Relaxed structures from a DFT study of interstitial As in SnO2 (P42/mnm)

They can include metastable forms and reference structures, such as a clean host or a free molecule. Learned potentials proposed many of the starting structures, and made any amorphous part.

A periodic cell (AsO48Sn24, charge +1), relaxed in r2SCAN:
73
Lattice="9.5187 0 0 0 9.5187 0 0 0 9.6027" pbc="T T T"
O 3.276 8.069 0.023
O 8.632 0.939 1.576
As 2.239 1.03 1.577
O 4.139 0.996 1.583
Sn 7.135 2.357 1.575
Sn 2.645 3.47 1.573
O 5.628 3.803 1.575
O 0.74 3.943 1.574
O 3.653 5.429 1.574
O 8.545 5.739 1.576
Sn 2.283 7.137 1.576
Sn 7.17 7.184 1.575
O 0.614 8.334 1.576
O 5.675 8.522 1.575
O 3.278 8.069 3.126
O 6.281 1.406 3.195
O 8.002 3.339 3.173
Sn 9.409 4.815 3.214
O 1.475 6.144 3.189
O 6.234 6.243 3.159
O 7.946 8.105 3.224
Sn 4.845 9.461 3.209
Sn 9.429 9.462 3.214
Sn 4.893 4.792 3.254
O 1.389 1.355 3.35
O 3.391 3.442 3.424
O 3.842 0.932 4.737
O 0.88 3.82 4.748
O 8.577 0.897 4.811
Sn 2.35 2.367 4.806
Sn 7.161 2.359 4.796
O 5.753 3.851 4.828
O 8.573 5.717 4.816
O 3.923 5.776 4.787
Sn 2.386 7.128 4.775
Sn 7.104 7.141 4.816
O 0.857 8.488 4.773
O 5.632 8.55 4.826
Sn 4.703 0.034 6.378
O 1.466 1.401 6.374
O 6.187 1.455 6.374
O 3.277 3.316 6.375
O 8.101 3.28 6.376
Sn 0.018 4.743 6.376
Sn 4.738 4.757 6.377
O 1.51 6.148 6.374
O 6.212 6.19 6.378
O 3.231 8.12 6.377
O 8.028 8.079 6.375
Sn 0.01 9.474 6.377
O 8.57 0.891 7.94
Sn 2.348 2.366 7.943
O 5.753 3.85 7.925
O 8.573 5.719 7.937
Sn 7.106 7.145 7.938
O 5.632 8.553 7.932
O 3.841 0.932 8.018
Sn 7.158 2.357 7.954
O 0.881 3.826 8.003
O 3.921 5.776 7.966
Sn 2.384 7.126 7.976
O 0.856 8.488 7.979
O 3.391 3.443 9.326
O 1.369 1.371 9.391
Sn 4.894 4.792 9.498
Sn 9.407 4.815 9.54
O 7.95 8.104 9.53
Sn 4.84 9.464 9.55
Sn 9.432 9.464 9.54
O 6.275 1.409 9.558
O 8 3.337 9.577
O 1.473 6.147 9.563
O 6.236 6.242 9.594

A periodic cell (AsO48Sn24, charge +3), relaxed in r2SCAN:
73
Lattice="9.5187 0 0 0 9.5187 0 0 0 9.6027" pbc="T T T"
As 3.701 0.287 0.001
O 6.201 1.783 0
O 3.288 3.279 0
O 8.115 3.398 0.001
Sn 0.03 4.81 0
Sn 4.718 4.785 0
O 6.203 6.242 0
O 1.444 6.251 0
O 3.079 8.17 0
O 7.895 8.162 0
Sn 0.061 9.504 0
O 8.499 0.916 1.509
Sn 7.194 2.573 1.639
O 0.886 3.857 1.592
O 5.684 3.942 1.613
O 3.791 5.71 1.589
O 8.627 5.677 1.609
O 0.866 8.586 1.615
O 3.618 0.904 1.735
Sn 2.33 2.502 1.675
Sn 7.122 6.963 1.697
Sn 2.311 7.109 1.658
O 5.749 8.516 1.719
O 6.177 1.498 3.122
Sn 4.756 0.009 3.23
Sn 9.451 0.018 3.205
O 1.324 1.525 3.188
O 3.28 3.322 3.237
Sn 0.005 4.777 3.244
Sn 4.706 4.781 3.229
O 1.424 6.23 3.236
O 8.07 8.029 3.182
O 3.305 8.069 3.182
O 8.084 3.325 3.263
O 6.183 6.182 3.277
O 3.796 0.925 4.802
O 8.479 0.888 4.803
Sn 2.321 2.349 4.802
Sn 7.06 2.363 4.801
O 5.628 3.812 4.801
O 0.945 3.86 4.802
O 3.79 5.718 4.802
O 8.583 5.707 4.801
Sn 2.364 7.195 4.803
Sn 7.151 7.172 4.801
O 5.709 8.636 4.802
O 0.918 8.658 4.801
O 8.084 3.325 6.341
O 6.187 6.181 6.326
Sn 4.757 0.009 6.373
Sn 9.452 0.018 6.399
O 1.328 1.523 6.415
O 3.283 3.321 6.364
Sn 0.005 4.777 6.36
Sn 4.707 4.781 6.373
O 1.424 6.23 6.369
O 8.072 8.027 6.421
O 3.305 8.072 6.423
O 6.177 1.5 6.482
O 3.621 0.906 7.869
Sn 2.332 2.504 7.926
Sn 7.123 6.963 7.907
Sn 2.312 7.11 7.946
O 5.752 8.516 7.882
Sn 7.195 2.573 7.965
O 0.885 3.856 8.011
O 5.684 3.942 7.989
O 3.793 5.71 8.012
O 8.627 5.677 7.995
O 0.867 8.585 7.989
O 8.5 0.916 8.094
O 1.814 1.209 9.602
Sn 6.24 9.367 9.601

A periodic cell (AsO48Sn24, charge +5), relaxed in r2SCAN:
73
Lattice="9.5187 0 0 0 9.5187 0 0 0 9.6027" pbc="T T T"
As 2.38 0 0.003
Sn 9.113 0.097 0.011
O 1.393 1.492 0.005
O 6.315 1.481 0.013
O 8.128 3.221 0.011
O 3.338 3.291 0.009
Sn 9.475 4.747 0.01
Sn 4.803 4.77 0.01
O 1.422 6.226 0.009
O 6.15 6.296 0.011
O 3.368 8.025 0.005
O 7.961 8.037 0.013
Sn 5.165 9.419 0.009
O 3.558 0.719 1.285
O 1.2 8.799 1.286
O 0.939 3.903 1.615
O 5.713 3.893 1.61
O 3.821 5.614 1.615
O 8.566 5.624 1.61
O 8.548 0.937 1.693
Sn 7.129 2.463 1.655
Sn 2.416 2.572 1.67
Sn 2.344 6.945 1.669
Sn 7.149 7.054 1.655
O 5.729 8.58 1.692
Sn 0.021 0.072 3.249
O 1.495 1.478 3.155
O 6.071 1.48 3.155
O 3.421 3.252 3.245
Sn 9.474 4.725 3.243
Sn 4.804 4.792 3.243
O 1.339 6.265 3.244
O 3.264 8.04 3.154
O 8.208 8.037 3.154
Sn 4.74 9.445 3.249
O 8.063 3.248 3.257
O 6.215 6.269 3.257
O 3.768 0.826 4.81
O 8.531 0.909 4.814
Sn 7.043 2.331 4.815
Sn 2.4 2.364 4.812
O 0.965 3.83 4.81
O 5.714 3.865 4.81
O 3.795 5.687 4.811
O 8.564 5.652 4.811
Sn 2.36 7.152 4.811
Sn 7.236 7.186 4.814
O 5.747 8.608 4.814
O 0.992 8.691 4.811
Sn 0.025 0.07 6.378
O 8.063 3.249 6.371
O 3.424 3.253 6.374
Sn 9.472 4.725 6.379
Sn 4.807 4.791 6.379
O 1.336 6.264 6.374
O 6.217 6.267 6.37
Sn 4.734 9.449 6.379
O 1.493 1.481 6.466
O 6.069 1.481 6.471
O 3.267 8.036 6.466
O 8.209 8.036 6.471
O 8.547 0.934 7.932
Sn 2.417 2.576 7.947
Sn 2.344 6.941 7.948
O 5.731 8.581 7.93
Sn 7.129 2.46 7.971
O 0.941 3.907 8.007
O 5.714 3.893 8.014
O 3.819 5.609 8.007
O 8.564 5.624 8.014
Sn 7.15 7.056 7.971
O 3.564 0.722 8.321
O 1.198 8.796 8.323

A periodic cell (AsO48Sn24, charge +4, atomic moments summing to 0.8 μB), relaxed in r2SCAN:
73
Lattice="9.5187 0 0 0 9.5187 0 0 0 9.6027" pbc="T T T"
As 3.648 0.316 0.001
O 1.833 1.202 0
O 6.056 1.796 0
O 3.284 3.276 0
O 8.095 3.363 0.001
Sn 4.7 4.788 0
Sn 9.504 4.833 0
O 6.186 6.21 0
O 1.396 6.311 0
O 8.059 7.999 0
O 3.129 8.176 0
Sn 0.167 9.432 0
Sn 6.686 9.483 0.001
O 8.373 0.816 1.401
Sn 7.138 2.607 1.642
O 0.886 3.876 1.572
O 5.655 3.964 1.625
O 8.577 5.644 1.629
O 3.758 5.684 1.589
O 5.772 8.606 1.564
O 3.684 0.934 1.697
Sn 2.337 2.532 1.678
Sn 7.08 6.961 1.678
Sn 2.32 7.098 1.665
O 0.917 8.616 1.655
O 6.184 1.504 3.128
Sn 9.425 0.009 3.209
O 1.312 1.514 3.15
O 8.105 3.29 3.246
Sn 0.01 4.769 3.243
Sn 4.684 4.792 3.238
O 1.408 6.252 3.245
O 8.049 8.027 3.167
O 3.339 8.067 3.166
Sn 4.804 9.505 3.204
O 3.286 3.299 3.253
O 6.128 6.234 3.269
O 3.808 0.887 4.802
O 8.473 0.887 4.802
Sn 2.318 2.302 4.801
Sn 7.063 2.379 4.802
O 0.943 3.835 4.802
O 5.645 3.845 4.801
O 3.761 5.718 4.802
O 8.555 5.674 4.802
Sn 2.371 7.227 4.801
Sn 7.152 7.158 4.801
O 5.741 8.648 4.802
O 0.917 8.677 4.801
O 3.287 3.297 6.349
O 6.128 6.233 6.334
Sn 9.425 0.008 6.394
O 8.105 3.29 6.357
Sn 0.01 4.769 6.36
Sn 4.684 4.792 6.365
O 1.409 6.251 6.359
O 8.05 8.025 6.436
O 3.339 8.068 6.437
Sn 4.804 9.505 6.4
O 1.314 1.514 6.452
O 6.183 1.505 6.475
O 3.684 0.933 7.907
Sn 2.337 2.532 7.925
Sn 7.081 6.962 7.925
Sn 2.32 7.098 7.938
O 0.917 8.615 7.948
Sn 7.139 2.607 7.962
O 0.885 3.874 8.031
O 5.657 3.965 7.978
O 8.577 5.644 7.975
O 3.758 5.684 8.014
O 5.774 8.607 8.039
O 8.376 0.817 8.2

A periodic cell (AsO48Sn24, charge +3), relaxed in r2SCAN:
73
Lattice="9.5187 0 0 0 9.5187 0 0 0 9.6027" pbc="T T T"
O 6.261 1.308 0.031
O 3.289 3.373 0.028
Sn 4.759 4.803 0.002
O 3.194 8.12 0.007
O 6.296 6.154 0.08
Sn 2.345 2.329 1.541
O 3.828 5.9 1.529
Sn 2.163 7.117 1.506
O 3.868 0.936 1.553
O 8.692 0.981 1.585
Sn 7.207 2.323 1.574
O 5.576 3.616 1.64
O 0.921 3.772 1.602
O 8.739 5.713 1.579
Sn 7.363 7.186 1.565
O 0.829 8.582 1.581
O 5.54 8.344 1.767
Sn 0.033 0.061 3.199
Sn 4.73 0.185 3.196
O 1.556 1.402 3.198
O 6.298 1.415 3.197
O 3.403 3.113 3.198
O 8.011 3.332 3.199
As 4.831 4.126 3.2
Sn 0.013 4.704 3.197
O 1.477 6.168 3.196
O 6.581 6.154 3.2
Sn 4.704 6.726 3.2
O 3.216 8.087 3.197
O 8.094 8.182 3.2
O 5.539 8.344 4.626
O 3.87 0.938 4.837
O 8.691 0.981 4.812
Sn 7.206 2.323 4.823
O 5.577 3.619 4.761
O 0.92 3.771 4.791
O 8.74 5.714 4.813
Sn 7.362 7.187 4.835
O 0.828 8.581 4.813
Sn 2.346 2.33 4.856
O 3.829 5.902 4.869
Sn 2.163 7.117 4.886
O 6.296 6.153 6.317
Sn 0.006 0.038 6.441
O 6.259 1.31 6.365
O 1.518 1.408 6.442
O 7.975 3.328 6.407
O 3.292 3.372 6.365
Sn 9.509 4.69 6.424
Sn 4.758 4.805 6.399
O 3.191 8.124 6.385
Sn 4.737 9.443 6.404
O 1.44 6.134 6.473
O 8.017 8.147 6.455
O 3.915 0.957 7.997
O 8.617 0.998 7.998
Sn 7.068 2.331 8.002
Sn 2.45 2.397 7.998
O 0.898 3.745 7.997
O 5.629 3.798 8.002
O 8.585 5.658 7.998
O 3.901 5.761 8.001
Sn 7.121 7.075 8
Sn 2.377 7.151 7.997
O 5.601 8.456 7.997
O 0.875 8.558 8.001
O 1.442 6.134 9.522
O 8.017 8.146 9.545
Sn 0.003 0.038 9.558
O 1.516 1.41 9.554
O 7.976 3.328 9.594
Sn 9.509 4.688 9.57
Sn 4.738 9.444 9.588

A periodic cell (AsO48Sn24, charge +4, atomic moments summing to 0.9 μB), relaxed in r2SCAN:
73
Lattice="9.5187 0 0 0 9.5187 0 0 0 9.6027" pbc="T T T"
O 6.247 1.33 0.045
O 3.288 3.379 0.031
Sn 4.764 4.795 0.003
O 3.25 8.044 0.045
O 6.274 6.169 0.082
O 3.858 0.966 1.534
Sn 2.322 2.338 1.531
Sn 2.163 7.09 1.527
O 8.694 0.97 1.592
Sn 7.219 2.33 1.579
O 0.9 3.766 1.6
O 8.746 5.709 1.578
Sn 7.369 7.162 1.556
O 0.824 8.56 1.577
O 5.579 3.674 1.673
O 3.885 5.796 1.69
O 5.543 8.383 1.789
Sn 0.038 0.04 3.199
Sn 4.697 0.29 3.198
O 1.567 1.395 3.196
O 6.294 1.448 3.199
O 3.371 3.172 3.196
O 8.013 3.335 3.199
As 4.796 4.159 3.196
Sn 0.007 4.699 3.198
O 1.476 6.149 3.197
O 6.521 6.088 3.198
Sn 4.751 6.922 3.2
O 3.172 8.139 3.197
O 8.081 8.144 3.198
O 5.544 8.384 4.607
O 5.577 3.675 4.721
O 3.884 5.799 4.708
O 8.693 0.971 4.804
Sn 7.218 2.331 4.82
O 0.899 3.766 4.795
O 8.747 5.711 4.816
Sn 7.368 7.163 4.842
O 0.825 8.561 4.819
O 3.856 0.966 4.859
Sn 2.321 2.339 4.861
Sn 2.164 7.091 4.867
O 6.274 6.168 6.314
Sn 0.006 0.031 6.443
O 6.246 1.332 6.351
O 1.517 1.403 6.447
O 7.956 3.341 6.406
O 3.288 3.377 6.363
Sn 9.508 4.686 6.43
Sn 4.763 4.794 6.392
O 3.248 8.045 6.351
Sn 4.738 9.446 6.404
O 1.485 6.099 6.462
O 8.009 8.146 6.452
O 3.895 0.932 7.997
O 8.61 0.987 7.999
Sn 7.063 2.328 8
Sn 2.452 2.398 8
O 0.888 3.734 7.997
O 5.625 3.797 7.999
O 8.595 5.673 7.999
O 3.917 5.754 7.999
Sn 2.392 7.135 8
Sn 7.115 7.078 8
O 0.899 8.546 8
O 5.605 8.469 7.997
O 1.516 1.402 9.55
O 1.485 6.097 9.535
O 8.008 8.146 9.547
Sn 0.004 0.029 9.556
O 7.958 3.339 9.594
Sn 9.509 4.684 9.565
Sn 4.738 9.447 9.589

A periodic cell (AsO96Sn48, charge +3), relaxed in r2SCAN:
145
Lattice="-9.5187 -9.5187 0 9.5187 -9.5187 0 0 -9.5187 9.6027" pbc="T T T"
O 3.317 -15.669 0.022
Sn -4.746 -14.268 0.009
O -3.275 -12.84 0.008
O -6.21 -10.957 0.022
Sn -4.741 -9.532 0.003
O 6.245 -8.137 0.038
O -1.489 -6.186 0.01
O 3.317 -6.193 0.01
O 1.483 -3.321 0.01
O -3.233 -3.319 0.076
Sn 2.375 -16.692 1.55
O 3.824 -13.12 1.524
Sn 2.178 -11.879 1.5
O -0.862 -18.059 1.595
Sn -2.34 -16.631 1.587
O -3.825 -15.222 1.599
O 0.973 -15.188 1.602
O -5.663 -13.352 1.609
O -0.873 -13.335 1.592
Sn -7.129 -11.903 1.61
Sn -2.36 -11.895 1.603
Sn 7.367 -11.83 1.565
O -8.59 -10.435 1.591
O -3.82 -10.445 1.605
O 0.87 -10.406 1.593
O -5.661 -8.583 1.595
O -0.884 -8.58 1.591
O 3.864 -8.577 1.566
Sn -2.323 -7.191 1.589
Sn 2.379 -7.128 1.596
O -3.921 -5.846 1.639
O 0.916 -5.72 1.603
O -0.814 -3.809 1.59
O 5.558 -10.66 1.767
O -1.396 -20.372 3.201
Sn 0.073 -18.975 3.201
O -3.211 -17.588 3.2
O 1.504 -17.539 3.201
O 3.396 -15.861 3.201
O -6.174 -15.774 3.201
O -1.436 -15.718 3.201
As 4.844 -14.89 3.201
Sn -4.736 -14.277 3.201
Sn 0.009 -14.284 3.201
O 6.579 -12.858 3.201
O -8.04 -12.838 3.2
O -3.262 -12.839 3.201
O 1.47 -12.81 3.2
Sn 4.703 -12.309 3.2
O -6.223 -10.955 3.201
O -1.438 -10.962 3.2
O 3.242 -10.929 3.2
Sn -4.752 -9.532 3.201
Sn -0.018 -9.489 3.201
Sn 4.756 -9.294 3.2
O -3.289 -8.06 3.201
O 1.506 -8.106 3.201
O -1.487 -6.182 3.201
Sn 0.035 -4.779 3.201
O 5.557 -10.661 4.633
O -0.814 -22.847 4.812
Sn -2.152 -21.349 4.837
O 0.928 -19.954 4.811
O -5.653 -18.095 4.835
O -0.862 -18.058 4.807
O 3.858 -18.101 4.807
Sn -7.139 -16.647 4.806
Sn -2.341 -16.631 4.814
O 5.596 -15.366 4.762
O -3.825 -15.222 4.802
O 0.973 -15.188 4.799
O -5.664 -13.352 4.792
O -0.873 -13.335 4.81
Sn -7.129 -11.903 4.791
Sn -2.36 -11.894 4.799
O -3.82 -10.446 4.796
O 0.87 -10.407 4.809
O -0.884 -8.58 4.811
Sn -2.323 -7.191 4.813
O 0.917 -5.72 4.798
Sn 2.375 -16.692 4.853
O 3.824 -13.121 4.877
Sn 2.178 -11.879 4.901
O 6.285 -12.838 6.326
Sn 0.032 -23.822 6.412
O 1.483 -22.358 6.391
O 3.309 -20.476 6.379
O -1.468 -20.406 6.449
Sn -4.772 -19.074 6.414
Sn 4.778 -19.051 6.398
Sn 0.032 -18.995 6.409
O -3.273 -17.656 6.364
O 1.495 -17.574 6.442
O 6.247 -17.618 6.405
O -6.202 -15.712 6.392
O -1.471 -15.724 6.421
O 3.316 -15.668 6.38
O 8.031 -15.705 6.391
Sn -4.746 -14.267 6.393
Sn -0.009 -14.301 6.418
Sn 4.765 -14.217 6.411
O -3.276 -12.839 6.393
O -1.456 -10.958 6.412
O 3.218 -10.909 6.415
Sn -0.006 -9.492 6.439
O 1.487 -8.071 6.405
O 1.421 -12.838 6.485
O 0.934 -24.744 8.005
O -0.92 -22.88 7.982
O 3.872 -22.823 7.998
Sn -2.374 -21.441 8.011
Sn 2.388 -21.395 7.959
O -3.861 -20.02 7.982
O 0.917 -19.957 7.988
O 5.657 -20.02 8.022
O -5.634 -18.087 8.01
O -0.907 -18.066 7.992
O 3.884 -18.087 7.994
O 8.612 -18.066 8.012
Sn -2.405 -16.665 8.002
Sn 7.114 -16.666 8.003
Sn -7.09 -16.637 7.987
Sn 2.429 -16.636 8.018
O -3.846 -15.2 8.02
O 0.933 -15.226 8
O 5.672 -15.2 7.984
O -0.92 -13.361 8.021
O 3.873 -13.305 8.006
Sn -2.375 -11.923 7.993
Sn 2.388 -11.877 8.045
O 0.917 -10.439 8.016
O 1.419 -22.355 9.518
Sn 0.032 -28.514 9.595
O -1.47 -25.243 9.583
Sn -0.009 -23.819 9.586
Sn 4.764 -23.735 9.594
O -1.456 -20.477 9.593
O 3.218 -20.427 9.589
O 8.051 -20.406 9.555
Sn 4.747 -19.073 9.59
Sn -0.006 -19.01 9.565
O -8.023 -17.574 9.563
O -3.272 -17.617 9.6
O 1.487 -17.589 9.599
Sn 0.031 -14.302 9.592

A periodic cell (AsO96Sn48, charge +5), relaxed in r2SCAN:
145
Lattice="-9.5187 -9.5187 0 9.5187 -9.5187 0 0 -9.5187 9.6027" pbc="T T T"
O -1.4 -15.801 0
Sn -4.734 -14.296 0
Sn -0.024 -14.261 0
Sn 4.762 -14.251 0
O -3.359 -12.755 0
O 1.436 -12.834 0
O 6.21 -12.826 0
O 3.324 -11.005 0
O -1.575 -10.897 0.001
Sn -4.334 -9.605 0.001
Sn -0.018 -9.491 0.001
Sn 4.777 -9.546 0.001
Sn 9.092 -9.432 0
O 6.335 -8.14 0.001
O -3.321 -7.955 0.001
O 1.436 -8.034 0
O -6.224 -6.226 0
O -1.45 -6.212 0
O 3.324 -6.205 0
Sn -0.003 -4.787 0
O 1.464 -3.293 0
O -1.438 -1.564 0.001
O -8.301 -10.247 1.275
O -5.977 -8.792 1.275
Sn -2.411 -16.616 1.623
O -3.812 -15.168 1.599
O 0.895 -15.184 1.602
O -5.654 -13.374 1.602
O -0.947 -13.389 1.599
O 3.794 -13.395 1.609
Sn 7.121 -11.953 1.62
Sn -2.348 -11.941 1.623
Sn 2.362 -11.899 1.587
O 0.9 -10.445 1.576
O 5.73 -10.448 1.596
O -0.97 -8.589 1.596
O 3.859 -8.593 1.577
Sn -2.361 -7.085 1.62
Sn 2.397 -7.139 1.588
O -3.844 -5.667 1.6
O 0.965 -5.643 1.609
O -0.915 -3.852 1.6
O -0.93 -18.097 1.691
Sn 2.395 -16.476 1.67
Sn -7.153 -12.081 1.67
O -3.83 -10.459 1.691
O -1.342 -20.507 3.146
O -3.417 -8.049 3.146
O -3.327 -17.575 3.201
O 1.494 -17.577 3.168
O -1.452 -15.753 3.22
O 3.388 -15.782 3.244
O -6.185 -15.743 3.19
Sn -4.736 -14.283 3.224
Sn -0.024 -14.274 3.224
Sn 4.774 -14.244 3.209
O -8.146 -12.775 3.244
O -3.307 -12.804 3.219
O 1.425 -12.814 3.19
O 6.23 -12.807 3.224
O -6.253 -10.98 3.168
O -1.433 -10.981 3.201
O 3.308 -10.983 3.179
Sn 0.001 -9.508 3.165
Sn 4.758 -9.53 3.165
O 1.45 -8.055 3.179
O -1.47 -6.231 3.224
Sn -0.015 -4.794 3.209
Sn -0.003 -18.965 3.286
Sn -4.757 -9.591 3.286
Sn -2.332 -21.401 4.793
Sn 2.371 -21.408 4.841
O 0.955 -19.911 4.808
O 3.804 -18.165 4.808
Sn -2.429 -16.673 4.811
Sn 2.388 -16.668 4.841
Sn 7.092 -16.674 4.793
O -8.574 -15.206 4.809
O -3.828 -15.189 4.815
O 0.945 -15.208 4.794
O 5.691 -15.191 4.788
O -0.932 -13.367 4.815
O 3.815 -13.351 4.809
O 8.587 -13.365 4.788
O -5.704 -13.349 4.794
Sn -2.331 -11.883 4.811
Sn 2.371 -11.89 4.762
O -3.8 -10.447 4.849
O 0.956 -10.393 4.796
O 5.717 -10.446 4.756
O -0.959 -8.592 4.755
O 3.802 -8.645 4.796
Sn 2.387 -7.148 4.762
O -0.96 -18.11 4.85
Sn -4.761 -19.108 6.32
Sn 0 -9.448 6.319
Sn -0.025 -23.791 6.378
O 1.425 -22.331 6.413
O -1.432 -20.5 6.403
O 3.308 -20.501 6.424
Sn 0.001 -19.027 6.44
Sn 4.759 -19.049 6.44
O 1.451 -17.574 6.424
O 6.191 -17.575 6.402
O -6.132 -15.78 6.358
O 8.067 -15.752 6.384
O -1.471 -15.749 6.379
O 3.334 -15.744 6.413
Sn -0.015 -14.314 6.393
Sn 4.784 -14.284 6.379
Sn -4.745 -14.243 6.394
O -3.288 -12.807 6.38
O 1.372 -12.777 6.358
O 6.212 -12.804 6.384
O 3.266 -10.982 6.435
O 1.492 -8.056 6.435
O -3.419 -17.567 6.458
O -1.341 -10.989 6.457
O -3.83 -19.977 7.913
O 8.588 -18.098 7.912
Sn -7.124 -16.474 7.932
Sn 2.365 -12.083 7.932
O 0.895 -24.7 8
O -0.947 -22.907 8.005
O 3.794 -22.913 7.994
Sn -2.349 -21.459 7.981
Sn 2.362 -21.418 8.016
O 0.9 -19.964 8.028
O 5.73 -19.967 8.008
O -0.97 -18.107 8.008
O 3.859 -18.112 8.027
Sn 2.398 -16.658 8.015
Sn -2.362 -16.603 7.984
Sn 7.108 -16.616 7.98
O -3.844 -15.186 8.003
O 0.966 -15.162 7.994
O 5.707 -15.169 8.004
O -0.915 -13.37 8.003
O 3.865 -13.375 8.001
Sn -2.397 -11.953 7.984
O -5.977 -18.31 8.321
O 1.215 -10.248 8.322
O 1.368 -27.079 9.601
O -6.129 -20.516 9.601
As -7.141 -19.038 9.6

A periodic cell (AsO96Sn48, charge +4, atomic moments summing to 0.9 μB), relaxed in r2SCAN:
145
Lattice="-9.5187 -9.5187 0 9.5187 -9.5187 0 0 -9.5187 9.6027" pbc="T T T"
O 3.305 -15.663 0.032
Sn -4.756 -14.269 0.008
O -3.292 -12.836 0.008
O -6.221 -10.956 0.019
O 3.261 -10.976 0.021
Sn -4.759 -9.523 0.011
O -3.305 -8.068 0.015
O 6.231 -8.136 0.033
O -1.509 -6.178 0.018
O 3.297 -6.185 0.005
O 1.469 -3.318 0.006
O 6.249 -12.819 0.078
Sn 2.342 -16.691 1.544
Sn 2.166 -11.902 1.518
O 3.841 -8.565 1.534
O -0.885 -18.076 1.596
Sn -2.345 -16.628 1.58
O -3.836 -15.225 1.598
O 0.951 -15.187 1.601
O -5.677 -13.356 1.609
O -0.887 -13.332 1.589
Sn -7.139 -11.903 1.608
Sn -2.375 -11.89 1.603
Sn 7.36 -11.854 1.558
O -8.605 -10.436 1.591
O -3.834 -10.435 1.606
O 0.862 -10.421 1.585
O -5.678 -8.56 1.603
O -0.89 -8.582 1.599
Sn -2.324 -7.191 1.597
Sn 2.354 -7.12 1.588
O 0.9 -5.716 1.603
O -0.834 -3.824 1.591
O 3.864 -13.189 1.67
O -3.936 -5.79 1.677
O 5.549 -10.632 1.794
O -1.414 -20.416 3.2
Sn 0.055 -18.986 3.2
O -3.214 -17.574 3.2
O 1.489 -17.533 3.2
O -6.169 -15.802 3.2
O 3.35 -15.785 3.2
O -1.446 -15.724 3.2
As 4.804 -14.873 3.199
Sn -4.747 -14.279 3.2
Sn -0.018 -14.286 3.2
O 6.507 -12.922 3.2
O -8.053 -12.837 3.2
O -3.277 -12.837 3.2
O 1.448 -12.819 3.2
Sn 4.739 -12.099 3.2
O -6.238 -10.953 3.2
O -1.452 -10.96 3.2
O 3.178 -10.868 3.2
Sn -4.77 -9.527 3.2
Sn -0.016 -9.502 3.2
Sn 4.706 -9.184 3.2
O 1.506 -8.113 3.2
O -3.316 -8.038 3.2
O -1.497 -6.178 3.2
Sn 0.029 -4.778 3.2
O 5.549 -10.633 4.606
O 5.583 -15.309 4.722
O 3.864 -13.188 4.731
O -0.834 -22.862 4.81
Sn -2.159 -21.373 4.842
O 0.914 -19.954 4.81
O -0.885 -18.076 4.805
O 3.84 -18.079 4.798
Sn -7.165 -16.639 4.813
Sn -2.345 -16.628 4.82
O -3.836 -15.225 4.803
O 0.951 -15.187 4.799
O -5.677 -13.356 4.792
O -0.887 -13.332 4.811
Sn -7.139 -11.904 4.792
Sn -2.375 -11.89 4.797
O -3.834 -10.435 4.795
O 0.862 -10.421 4.815
O -0.89 -8.582 4.802
Sn -2.324 -7.191 4.803
O 0.9 -5.716 4.798
O -5.677 -18.083 4.865
Sn 2.342 -16.691 4.857
Sn 2.167 -11.902 4.882
O 6.25 -12.82 6.323
Sn 0.022 -23.821 6.416
O 1.468 -22.355 6.394
O 3.297 -20.474 6.381
O -1.475 -20.42 6.448
Sn -4.781 -19.072 6.425
Sn 0.019 -19.003 6.413
Sn 4.759 -19.042 6.389
O -3.288 -17.654 6.368
O 1.475 -17.573 6.446
O 6.213 -17.587 6.385
O -6.221 -15.705 6.396
O -1.481 -15.727 6.429
O 3.305 -15.663 6.368
O 8.011 -15.697 6.382
Sn -4.756 -14.27 6.393
Sn -0.026 -14.298 6.418
Sn 4.749 -14.212 6.411
O -3.292 -12.836 6.392
O -1.469 -10.957 6.408
O 3.261 -10.975 6.38
Sn -0.019 -9.494 6.433
O 1.469 -8.069 6.407
O 1.441 -12.864 6.471
O 0.919 -24.745 8.007
O -0.932 -22.875 7.982
O 3.86 -22.823 8.003
Sn -2.388 -21.436 8.018
Sn 2.379 -21.396 7.963
O -3.864 -20.004 7.991
O 0.918 -19.956 7.999
O 5.654 -20.004 8.012
O -5.661 -18.098 8.01
O -0.929 -18.076 7.996
O 3.857 -18.098 7.993
O 8.59 -18.077 8.007
Sn -2.417 -16.666 8.008
Sn 7.102 -16.666 7.995
Sn -7.105 -16.635 7.986
Sn 2.413 -16.634 8.018
O -3.857 -15.196 8.027
O 0.918 -15.226 7.996
O 5.662 -15.197 7.976
O -0.933 -13.356 8.021
O 3.861 -13.304 8
Sn -2.389 -11.917 7.985
Sn 2.38 -11.878 8.04
O 0.918 -10.438 8.004
O 1.441 -22.382 9.531
Sn 0.018 -28.522 9.59
O -1.481 -25.246 9.574
Sn -0.026 -23.817 9.585
Sn 4.748 -23.73 9.592
O -1.469 -20.476 9.595
O 8.043 -20.42 9.555
Sn 4.738 -19.072 9.578
Sn -0.02 -19.012 9.571
O -8.043 -17.573 9.557
O 1.468 -17.587 9.596
Sn 0.022 -14.301 9.587
